Relaxed structures: LuO2

In LuO2, a fraction x of the O atoms was replaced by S. Every composition used one cell of 12 atoms with 8 of these sites, and the atoms and the lattice relaxed.

LuO2 (C2/m), relaxed in HSE06:
{"group": "C2/m", "cell": {"a": 6.771, "b": 3.587, "c": 6.061, "beta": 95.65}, "sites": [["Lu", "4i", 0.1795, 0, 0.2278], ["O", "4i", 0.0941, 0.5, 0.4535], ["O", "4i", 0.1458, 0, 0.8545]]}

LuO2 (C2/m), relaxed in PBEsol:
{"group": "C2/m", "cell": {"a": 6.748, "b": 3.563, "c": 5.993, "beta": 95.67}, "sites": [["Lu", "4i", 0.1789, 0, 0.2276], ["O", "4i", 0.096, 0.5, 0.4525], ["O", "4i", 0.1454, 0, 0.8528]]}

LuO2 (C2/m), relaxed in r2SCAN+D4:
{"group": "C2/m", "cell": {"a": 6.751, "b": 3.569, "c": 6.021, "beta": 95.78}, "sites": [["Lu", "4i", 0.1795, 0, 0.2279], ["O", "4i", 0.0958, 0.5, 0.452], ["O", "4i", 0.1453, 0, 0.8534]]}

Lu4SO7 (Cm), relaxed in PBEsol:
{"group": "Cm", "cell": {"a": 13.483, "b": 3.671, "c": 7.263, "beta": 118.92}, "sites": [["Lu", "2a", 0.1202, 0.5, 0.4386], ["Lu", "2a", 0.1238, 0, 0.9507], ["Lu", "2a", 0.3887, 0.5, 0.0235], ["Lu", "2a", 0.3891, 0, 0.5926], ["O", "2a", 0.0725, 0, 0.2128], ["O", "2a", 0.0803, 0.5, 0.7318], ["O", "2a", 0.2151, 0.5, 0.1432], ["O", "2a", 0.2259, 0, 0.6241], ["O", "2a", 0.2678, 0.5, 0.3738], ["O", "2a", 0.2785, 0, 0.8596], ["O", "2a", 0.4328, 0.5, 0.779], ["S", "2a", 0.4054, 0, 0.2704]]}

Lu4SO7 (Cm), relaxed in r2SCAN:
{"group": "Cm", "cell": {"a": 13.616, "b": 3.676, "c": 7.28, "beta": 118.51}, "sites": [["Lu", "2a", 0.1213, 0.5, 0.4366], ["Lu", "2a", 0.1222, 0, 0.9492], ["Lu", "2a", 0.3877, 0.5, 0.0246], ["Lu", "2a", 0.3889, 0, 0.5932], ["O", "2a", 0.0721, 0, 0.2104], ["O", "2a", 0.079, 0.5, 0.7341], ["O", "2a", 0.2169, 0.5, 0.1423], ["O", "2a", 0.226, 0, 0.6245], ["O", "2a", 0.2678, 0.5, 0.373], ["O", "2a", 0.2771, 0, 0.8577], ["O", "2a", 0.4316, 0.5, 0.7795], ["S", "2a", 0.4094, 0, 0.2748]]}

Lu4SO7 (Cm), relaxed in r2SCAN+D4:
{"group": "Cm", "cell": {"a": 13.567, "b": 3.671, "c": 7.26, "beta": 118.45}, "sites": [["Lu", "2a", 0.1212, 0.5, 0.4372], ["Lu", "2a", 0.1224, 0, 0.9493], ["Lu", "2a", 0.3876, 0.5, 0.0247], ["Lu", "2a", 0.3888, 0, 0.5933], ["O", "2a", 0.0722, 0, 0.2105], ["O", "2a", 0.0794, 0.5, 0.7335], ["O", "2a", 0.2171, 0.5, 0.1421], ["O", "2a", 0.2257, 0, 0.6243], ["O", "2a", 0.268, 0.5, 0.3731], ["O", "2a", 0.2771, 0, 0.8578], ["O", "2a", 0.4317, 0.5, 0.7795], ["S", "2a", 0.409, 0, 0.2746]]}

Lu4S5O3 (Cm), relaxed in PBEsol:
{"group": "Cm", "cell": {"a": 16.582, "b": 3.75, "c": 7.931, "beta": 116.71}, "sites": [["Lu", "2a", 0.1193, 0, 0.2795], ["Lu", "2a", 0.1629, 0.5, 0.8197], ["Lu", "2a", 0.3972, 0, 0.2843], ["Lu", "2a", 0.3989, 0.5, 0.7014], ["O", "2a", 0.1939, 0.5, 0.2791], ["O", "2a", 0.2225, 0, 0.7959], ["O", "2a", 0.4015, 0, 0.5575], ["S", "2a", 0.0718, 0.5, 0.4561], ["S", "2a", 0.0732, 0, 0.9112], ["S", "2a", 0.2704, 0.5, 0.1931], ["S", "2a", 0.273, 0, 0.6524], ["S", "2a", 0.4153, 0.5, 0.0699]]}

Lu4S5O3 (Cm), relaxed in r2SCAN:
{"group": "Cm", "cell": {"a": 16.837, "b": 3.77, "c": 7.941, "beta": 116.39}, "sites": [["Lu", "2a", 0.12, 0, 0.2799], ["Lu", "2a", 0.1623, 0.5, 0.8186], ["Lu", "2a", 0.3972, 0, 0.2851], ["Lu", "2a", 0.3992, 0.5, 0.7033], ["O", "2a", 0.1935, 0.5, 0.2768], ["O", "2a", 0.2225, 0, 0.7952], ["O", "2a", 0.4031, 0, 0.5597], ["S", "2a", 0.0709, 0.5, 0.4547], ["S", "2a", 0.0726, 0, 0.9084], ["S", "2a", 0.2695, 0.5, 0.1935], ["S", "2a", 0.2726, 0, 0.6527], ["S", "2a", 0.4166, 0.5, 0.0721]]}

Lu4S5O3 (Cm), relaxed in r2SCAN+D4:
{"group": "Cm", "cell": {"a": 16.774, "b": 3.762, "c": 7.928, "beta": 116.58}, "sites": [["Lu", "2a", 0.1193, 0, 0.2795], ["Lu", "2a", 0.1626, 0.5, 0.8191], ["Lu", "2a", 0.3969, 0, 0.284], ["Lu", "2a", 0.399, 0.5, 0.702], ["O", "2a", 0.1935, 0.5, 0.2777], ["O", "2a", 0.2233, 0, 0.797], ["O", "2a", 0.403, 0, 0.5588], ["S", "2a", 0.0709, 0.5, 0.4552], ["S", "2a", 0.0728, 0, 0.9085], ["S", "2a", 0.2695, 0.5, 0.1941], ["S", "2a", 0.2725, 0, 0.6528], ["S", "2a", 0.4168, 0.5, 0.0713]]}

Lu2S3O (Cm), relaxed in HSE06:
{"group": "Cm", "cell": {"a": 8.668, "b": 3.908, "c": 7.09, "beta": 92.41}, "sites": [["Lu", "2a", 0.1449, 0, 0.7947], ["Lu", "2a", 0.3441, 0.5, 0.2638], ["O", "2a", 0.4297, 0, 0.4056], ["S", "2a", 0.0957, 0.5, 0.5341], ["S", "2a", 0.1405, 0, 0.1606], ["S", "2a", 0.3451, 0.5, 0.8412]]}

Lu2S3O (Cm), relaxed in PBEsol:
{"group": "Cm", "cell": {"a": 8.623, "b": 3.877, "c": 6.901, "beta": 92.2}, "sites": [["Lu", "2a", 0.1471, 0, 0.7949], ["Lu", "2a", 0.3431, 0.5, 0.2632], ["O", "2a", 0.4268, 0, 0.4047], ["S", "2a", 0.0971, 0.5, 0.5362], ["S", "2a", 0.1386, 0, 0.1642], ["S", "2a", 0.3472, 0.5, 0.8368]]}

Lu2S3O (Cm), relaxed in r2SCAN:
{"group": "Cm", "cell": {"a": 8.645, "b": 3.892, "c": 7.067, "beta": 92.19}, "sites": [["Lu", "2a", 0.1463, 0, 0.7943], ["Lu", "2a", 0.3436, 0.5, 0.2645], ["O", "2a", 0.4275, 0, 0.4064], ["S", "2a", 0.0964, 0.5, 0.5352], ["S", "2a", 0.1398, 0, 0.1602], ["S", "2a", 0.3466, 0.5, 0.8394]]}

Lu2S3O (Cm), relaxed in r2SCAN+D4:
{"group": "Cm", "cell": {"a": 8.625, "b": 3.886, "c": 7.023, "beta": 91.98}, "sites": [["Lu", "2a", 0.1473, 0, 0.7937], ["Lu", "2a", 0.343, 0.5, 0.2643], ["O", "2a", 0.4267, 0, 0.4073], ["S", "2a", 0.0961, 0.5, 0.5352], ["S", "2a", 0.1394, 0, 0.1606], ["S", "2a", 0.3475, 0.5, 0.839]]}

LuS2 (C2/m), relaxed in HSE06:
{"group": "C2/m", "cell": {"a": 8.719, "b": 4.185, "c": 7.195, "beta": 95.36}, "sites": [["Lu", "4i", 0.1783, 0, 0.2213], ["S", "4i", 0.1087, 0.5, 0.4555], ["S", "4i", 0.1357, 0, 0.847]]}

LuS2 (C2/m), relaxed in PBEsol:
{"group": "C2/m", "cell": {"a": 8.658, "b": 4.111, "c": 7.074, "beta": 95.46}, "sites": [["Lu", "4i", 0.1784, 0, 0.2201], ["S", "4i", 0.1105, 0.5, 0.4554], ["S", "4i", 0.1335, 0, 0.844]]}

LuS2 (C2/m), relaxed in r2SCAN+D4:
{"group": "C2/m", "cell": {"a": 8.713, "b": 4.126, "c": 7.173, "beta": 95.42}, "sites": [["Lu", "4i", 0.1787, 0, 0.2209], ["S", "4i", 0.1093, 0.5, 0.4561], ["S", "4i", 0.1341, 0, 0.8475]]}
